Relaxed structures: Fe6CoNi

In Fe6CoNi, every Ni atom was replaced by Pd or Pt. Each began in the structure of Fe6CoNi, and the atoms and the lattice relaxed within its symmetry.

Fe6CoPd (Amm2), held on the lattice of Fe6CoNi, spin-polarized, relaxed in PBEsol (VASP):
{"group": "Amm2", "cell": {"a": 3.964, "b": 5.624, "c": 7.929}, "sites": [["Co", "2b", 0.5, 0, 0.2538], ["Fe", "2a", 0, 0, 0.0003], ["Fe", "2b", 0.5, 0, 0.7467], ["Fe", "4d", 0, 0.25, 0.2502], ["Fe", "4e", 0.5, 0.2331, 0.9996], ["Pd", "2a", 0, 0, 0.4995]]}
